Computed properties of La2AuCuGe2 (P-6m2)

This crystal was modelled from La2NiCuGe2 (P-6m2) by replacing Ni by Au.

r2SCAN: meta-GGA DFT (our DFT code), gave the structure
HSE06: hybrid DFT (our DFT code), relaxed for itself

Computing times, on virtual CPUs of a shared AMD EPYC server
Method | k-points | One run
r2SCAN (our DFT code) | 10×10×5 | 55 s on 1 CPU
LAK (VASP) | 10×10×5 | not given
HSE06 (our DFT code) | 8×8×4 | 77 s on 4 CPUs
HISS+SOC (our DFT code) | 8×8×4 | 3.7 min on 16 CPUs
One run is the wall time to compute the 6-atom cell from scratch, at fixed geometry with those k-points, plus any analysis of its bands, orbitals and charges, which differs between methods.

A machine-learned potential finds that this structure, once disturbed, distorts and gains at least 6 meV per atom. The plasma energy is the unscreened one, from the bands' slopes on the Fermi surface, which was sampled on a fine grid of its own, and not on the k-mesh. It is not the plasmon's energy, which is shifted by transitions between bands. Among metals that have been measured, Drude fits to optical data mostly come within 10% of such values for simple and noble metals. They are up to about 40% lower for transition metals and their compounds, and lower still for strongly correlated ones. The mean over directions is a root mean square, and can be far from the value in any one direction: here the values in the basal plane and along c differ by a factor of up to 2.7. Spin-orbit coupling can matter with Au: in tests on metals with 5d elements, it lowered the plasma energy by 5% typically and 17% at most. The product ρλ of resistivity and mean free path follows from the Fermi surface alone, which was sampled on a fine grid of its own, and not on the k-mesh. It assumes one mean free path λ for all electrons, and gives neither ρ nor λ by itself. The smaller it is, the less resistivity a thin film's or wire's surfaces add. As a guide to real films it is rough: among metals that have been measured, fits to resistivity against thickness match it for some, and are larger for most, at times tenfold. The mean over directions is a harmonic one, and can be far from the value in any one direction: here the values in the basal plane and along c differ by a factor of up to 4.3. Spin-orbit coupling can matter with Au: in tests on W and Pt, it raised ρλ by 10 to 25%. HSE06 tends to make a metal's bands too wide and its moments too large, so a GGA is often nearer to measurement.

data_La2AuCuGe2
_symmetry_space_group_name_H-M 'P-6m2'
_symmetry_Int_Tables_number 187
_cell_length_a 4.402
_cell_length_b 4.402
_cell_length_c 8.266
_cell_angle_alpha 90
_cell_angle_beta 90
_cell_angle_gamma 120
loop_
_atom_site_label
_atom_site_fract_x
_atom_site_fract_y
_atom_site_fract_z
Au1 0.3333 0.6667 0
Cu1 0.6667 0.3333 0.5
Ge1 0.3333 0.6667 0.5
Ge2 0.6667 0.3333 0
La1 0 0 0.2541

At 0 K, PBEsol in our DFT code finds it unstable, with imaginary vibration at the zone centre (down to 60i cm⁻¹).

Formation energy (eV/atom): r2SCAN gives −0.848, HSE06 gives −0.860
Volume per atom (Å³): r2SCAN gives 23.12, HSE06 gives 23.10
Drude plasma energy (mean over directions), in eV: r2SCAN gives 1.64
Resistivity times mean free path, ρλ (mean over directions), in 10⁻¹⁶ Ω m²: r2SCAN gives 62.9

It has no band gap in r2SCAN. It has none in HSE06 or HISS+SOC either. LDA in the program GPAW has no result, as it didn't converge within the allowed steps.